Relaxed structures: Mo3VSe3Te5

One point defect at a time was put into Mo3VSe3Te5: Se vacancy (site 1 of 3); V-on-Se antisite (site 1 of 3); V-on-Mo antisite (site 2 of 3). The perfect cell has 36 atoms. Its lattice was held, and the atoms relaxed.

A neutral Se vacancy (site 1 of 3) in Mo3VSe3Te5 (P3m1), 36-atom cell, spin-polarized, relaxed in rVV10:
{"group": "P31m", "cell": {"a": 6.09, "c": 27.45}, "sites": [["Mo", "1a", 0, 0, 0.3771], ["Mo", "1a", 0, 0, 0.8834], ["Mo", "2b", "1/3", "2/3", 0.3764], ["Mo", "2b", "1/3", "2/3", 0.8836], ["Mo", "3c", 0, 0.6667, 0.6378], ["Se", "1a", 0, 0, 0.6968], ["Se", "2b", "1/3", "2/3", 0.0501], ["Se", "2b", "1/3", "2/3", 0.6968], ["Se", "3c", 0, 0.6675, 0.9423], ["Te", "1a", 0, 0, 0.1086], ["Te", "1a", 0, 0, 0.5698], ["Te", "2b", "1/3", "2/3", 0.1863], ["Te", "2b", "1/3", "2/3", 0.5698], ["Te", "3c", 0, 0.6659, 0.4441], ["Te", "3c", 0, 0.6664, 0.8155], ["Te", "3c", 0, 0.6686, 0.309], ["V", "3c", 0, 0.5633, 0.1123]]}

A neutral V-on-Se antisite (site 1 of 3) in Mo3VSe3Te5 (P3m1), 36-atom cell, spin-polarized, relaxed in rVV10 (doubtful):
{"group": "P31m", "cell": {"a": 6.09, "c": 27.45}, "sites": [["Mo", "1a", 0, 0, 0.3737], ["Mo", "1a", 0, 0, 0.8819], ["Mo", "2b", "1/3", "2/3", 0.3731], ["Mo", "2b", "1/3", "2/3", 0.8825], ["Mo", "3c", 0, 0.6667, 0.6356], ["Se", "1a", 0, 0, 0.6946], ["Se", "2b", "1/3", "2/3", 0.0506], ["Se", "2b", "1/3", "2/3", 0.6945], ["Se", "3c", 0, 0.6685, 0.9412], ["Te", "1a", 0, 0, 0.1663], ["Te", "1a", 0, 0, 0.5675], ["Te", "2b", "1/3", "2/3", 0.1817], ["Te", "2b", "1/3", "2/3", 0.5675], ["Te", "3c", 0, 0.6659, 0.8142], ["Te", "3c", 0, 0.666, 0.4408], ["Te", "3c", 0, 0.6681, 0.3056], ["V", "1a", 0, 0, 0.073], ["V", "3c", 0, 0.6192, 0.1103]]}

A neutral V-on-Mo antisite (site 2 of 3) in Mo3VSe3Te5 (P3m1), 36-atom cell, spin-polarized, relaxed in rVV10:
{"group": "P31m", "cell": {"a": 6.09, "c": 27.45}, "sites": [["Mo", "2b", "1/3", "2/3", 0.6383], ["Mo", "3c", 0, 0.3336, 0.8816], ["Mo", "3c", 0, 0.3336, 0.3738], ["Se", "1a", 0, 0, 0.9403], ["Se", "2b", "1/3", "2/3", 0.9403], ["Se", "3c", 0, 0.3265, 0.6951], ["Se", "3c", 0, 0.3333, 0.0541], ["Te", "1a", 0, 0, 0.3062], ["Te", "1a", 0, 0, 0.4414], ["Te", "1a", 0, 0, 0.8135], ["Te", "2b", "1/3", "2/3", 0.3061], ["Te", "2b", "1/3", "2/3", 0.4416], ["Te", "2b", "1/3", "2/3", 0.8133], ["Te", "3c", 0, 0.3291, 0.5706], ["Te", "3c", 0, 0.3333, 0.1763], ["V", "1a", 0, 0, 0.1087], ["V", "1a", 0, 0, 0.6383], ["V", "2b", "1/3", "2/3", 0.1087]]}
